Relaxed structures: PbSnSTe

In PbSnSTe, a fraction x of the S atoms was replaced by Se. Every composition used one cell of 8 atoms with 2 of these sites, and the atoms and the lattice relaxed.

PbSnSTe (P21/m), relaxed in vdW-DF-cx (VASP):
{"group": "P2_1/m", "cell": {"a": 7.451, "b": 4.325, "c": 7.502, "beta": 109.59}, "sites": [["Pb", "2e", 0.2764, 0.25, 0.5103], ["S", "2e", 0.4979, 0.25, 0.2328], ["Sn", "2e", 0.2792, 0.75, 0.0072], ["Te", "2e", 0.0025, 0.25, 0.7537]]}

PbSnSTe (P21/m), relaxed in SOGGA11 (VASP):
{"group": "P2_1/m", "cell": {"a": 7.376, "b": 4.297, "c": 7.459, "beta": 109.62}, "sites": [["Pb", "2e", 0.2782, 0.25, 0.5102], ["S", "2e", 0.4959, 0.25, 0.234], ["Sn", "2e", 0.2801, 0.75, 0.0093], ["Te", "2e", 0.0035, 0.25, 0.7588]]}

PbSnSTe (P21/m), relaxed in r2SCAN+rVV10+SOC (our DFT code):
{"group": "P2_1/m", "cell": {"a": 7.418, "b": 4.326, "c": 7.649, "beta": 109.57}, "sites": [["Pb", "2e", 0.268, 0.25, 0.5073], ["S", "2e", 0.4941, 0.25, 0.2155], ["Sn", "2e", 0.2852, 0.75, 0.008], ["Te", "2e", 0.0002, 0.75, 0.252]]}

PbSnSTe (P21/m), relaxed in PBE0-1/3+SOC (our DFT code):
{"group": "P2_1/m", "cell": {"a": 7.477, "b": 4.333, "c": 7.991, "beta": 109.51}, "sites": [["Pb", "2e", 0.2516, 0.25, 0.5056], ["S", "2e", 0.4905, 0.25, 0.1958], ["Sn", "2e", 0.2948, 0.75, 0.0078], ["Te", "2e", 0.005, 0.75, 0.265]]}

PbSnSTe (P21/m), relaxed in LDA (CP2K):
{"group": "P2_1/m", "cell": {"a": 7.333, "b": 4.263, "c": 7.418, "beta": 109.58}, "sites": [["Pb", "2e", 0.2747, 0.25, 0.5102], ["S", "2e", 0.4977, 0.25, 0.2323], ["Sn", "2e", 0.2797, 0.75, 0.0074], ["Te", "2e", 0.0014, 0.25, 0.7516]]}

Pb2Sn2SeSTe2 (Pm), relaxed in HSE06 (our DFT code):
{"group": "Pm", "cell": {"a": 7.596, "b": 4.389, "c": 7.73, "beta": 109.32}, "sites": [["Pb", "1a", 0.2577, 0, 0.4946], ["Pb", "1b", 0.7377, 0.5, 0.4856], ["S", "1b", 0.5074, 0.5, 0.7873], ["Se", "1a", 0.5001, 0, 0.2452], ["Sn", "1a", 0.7155, 0, 0.9791], ["Sn", "1b", 0.2772, 0.5, 0.991], ["Te", "1a", 0.0042, 0, 0.7623], ["Te", "1b", 0.0003, 0.5, 0.2549]]}

Pb2Sn2SeSTe2 (Pm), relaxed in PBEsol (our DFT code):
{"group": "Pm", "cell": {"a": 7.499, "b": 4.345, "c": 7.551, "beta": 109.53}, "sites": [["Pb", "1a", 0.269, 0, 0.5084], ["Pb", "1b", 0.7326, 0.5, 0.4929], ["S", "1b", 0.5024, 0.5, 0.7709], ["Se", "1a", 0.4981, 0, 0.2399], ["Sn", "1a", 0.7223, 0, 0.9854], ["Sn", "1b", 0.275, 0.5, 0.9966], ["Te", "1a", 0.0034, 0, 0.7585], ["Te", "1b", 0.9973, 0.5, 0.2473]]}

Pb2Sn2SeSTe2 (Pm), relaxed in r2SCAN (our DFT code):
{"group": "Pm", "cell": {"a": 7.591, "b": 4.397, "c": 7.759, "beta": 109.27}, "sites": [["Pb", "1a", 0.2594, 0, 0.4945], ["Pb", "1b", 0.734, 0.5, 0.4835], ["S", "1b", 0.5085, 0.5, 0.7886], ["Se", "1a", 0.5016, 0, 0.2459], ["Sn", "1a", 0.7159, 0, 0.9789], ["Sn", "1b", 0.2742, 0.5, 0.9894], ["Te", "1a", 0.0053, 0, 0.7628], ["Te", "1b", 0.0012, 0.5, 0.2564]]}

Pb2Sn2SeSTe2 (Pm), relaxed in vdW-DF-cx (VASP):
{"group": "Pm", "cell": {"a": 7.528, "b": 4.359, "c": 7.564, "beta": 109.51}, "sites": [["Pb", "1a", 0.2716, 0, 0.5106], ["Pb", "1b", 0.7312, 0.5, 0.4947], ["S", "1b", 0.5017, 0.5, 0.767], ["Se", "1a", 0.4975, 0, 0.2395], ["Sn", "1a", 0.7242, 0, 0.9866], ["Sn", "1b", 0.2742, 0.5, 0.9979], ["Te", "1a", 0.0027, 0, 0.7572], ["Te", "1b", 0.997, 0.5, 0.2464]]}

Pb2Sn2SeSTe2 (Pm), relaxed in SOGGA11 (VASP):
{"group": "Pm", "cell": {"a": 7.452, "b": 4.33, "c": 7.521, "beta": 109.56}, "sites": [["Pb", "1a", 0.2745, 0, 0.5131], ["Pb", "1b", 0.7287, 0.5, 0.4969], ["S", "1b", 0.5039, 0.5, 0.7654], ["Se", "1a", 0.496, 0, 0.2372], ["Sn", "1a", 0.7241, 0, 0.9865], ["Sn", "1b", 0.2734, 0.5, 0.0011], ["Te", "1a", 0.0034, 0, 0.7593], ["Te", "1b", 0.9961, 0.5, 0.2404]]}

Pb2Sn2SeSTe2 (Pm), relaxed in r2SCAN+rVV10+SOC (our DFT code):
{"group": "Pm", "cell": {"a": 7.507, "b": 4.362, "c": 7.695, "beta": 109.35}, "sites": [["Pb", "1a", 0.2615, 0, 0.4966], ["Pb", "1b", 0.7339, 0.5, 0.4866], ["S", "1b", 0.5086, 0.5, 0.7885], ["Se", "1a", 0.499, 0, 0.24], ["Sn", "1a", 0.7171, 0, 0.98], ["Sn", "1b", 0.2754, 0.5, 0.9931], ["Te", "1a", 0.0041, 0, 0.7607], ["Te", "1b", 0.0005, 0.5, 0.2546]]}

Pb2Sn2SeSTe2 (Pm), relaxed in PBE0-1/3+SOC (our DFT code):
{"group": "Pm", "cell": {"a": 7.704, "b": 4.35, "c": 7.855, "beta": 108.92}, "sites": [["Pb", "1a", 0.2446, 0, 0.4982], ["Pb", "1b", 0.7331, 0.5, 0.466], ["S", "1b", 0.5086, 0.5, 0.8042], ["Se", "1a", 0.519, 0, 0.2433], ["Sn", "1a", 0.7004, 0, 0.9836], ["Sn", "1b", 0.2669, 0.5, 0.9809], ["Te", "1a", 0.0207, 0, 0.7615], ["Te", "1b", 0.0066, 0.5, 0.2621]]}

Pb2Sn2SeSTe2 (Pm), relaxed in LDA (CP2K):
{"group": "Pm", "cell": {"a": 7.406, "b": 4.296, "c": 7.501, "beta": 109.49}, "sites": [["Pb", "1a", 0.2669, 0, 0.5024], ["Pb", "1b", 0.7322, 0.5, 0.4882], ["S", "1b", 0.5047, 0.5, 0.7745], ["Se", "1a", 0.4988, 0, 0.2471], ["Sn", "1a", 0.7208, 0, 0.9808], ["Sn", "1b", 0.2741, 0.5, 0.9938], ["Te", "1a", 0.0027, 0, 0.7606], ["Te", "1b", 0.9999, 0.5, 0.2527]]}

PbSnSeTe (P21/m), relaxed in HSE06 (our DFT code):
{"group": "P2_1/m", "cell": {"a": 7.668, "b": 4.43, "c": 7.687, "beta": 109.49}, "sites": [["Pb", "2e", 0.2608, 0.25, 0.5055], ["Se", "2e", 0.4977, 0.25, 0.237], ["Sn", "2e", 0.2713, 0.75, 0.0037], ["Te", "2e", 0.0026, 0.25, 0.7555]]}

PbSnSeTe (P21/m), relaxed in vdW-DF-cx (VASP):
{"group": "P2_1/m", "cell": {"a": 7.599, "b": 4.393, "c": 7.618, "beta": 109.48}, "sites": [["Pb", "2e", 0.2667, 0.25, 0.5059], ["Se", "2e", 0.4979, 0.25, 0.2392], ["Sn", "2e", 0.2679, 0.75, 0.0052], ["Te", "2e", 0.0031, 0.25, 0.756]]}

PbSnSeTe (P21/m), relaxed in SOGGA11 (VASP):
{"group": "P2_1/m", "cell": {"a": 7.524, "b": 4.361, "c": 7.582, "beta": 109.49}, "sites": [["Pb", "2e", 0.2679, 0.25, 0.5064], ["Se", "2e", 0.4961, 0.25, 0.2374], ["Sn", "2e", 0.2688, 0.75, 0.0061], ["Te", "2e", 0.0035, 0.25, 0.7597]]}

PbSnSeTe (P21/m), relaxed in r2SCAN+rVV10+SOC (our DFT code):
{"group": "P2_1/m", "cell": {"a": 7.593, "b": 4.399, "c": 7.664, "beta": 109.47}, "sites": [["Pb", "2e", 0.2617, 0.25, 0.5043], ["Se", "2e", 0.4964, 0.25, 0.2331], ["Sn", "2e", 0.2717, 0.75, 0.0056], ["Te", "2e", 0.0025, 0.25, 0.7549]]}

PbSnSeTe (P21/m), relaxed in LDA (CP2K):
{"group": "P2_1/m", "cell": {"a": 7.475, "b": 4.329, "c": 7.521, "beta": 109.5}, "sites": [["Pb", "2e", 0.2661, 0.25, 0.5062], ["Se", "2e", 0.4981, 0.25, 0.2402], ["Sn", "2e", 0.2685, 0.75, 0.0051], ["Te", "2e", 0.0022, 0.25, 0.7542]]}
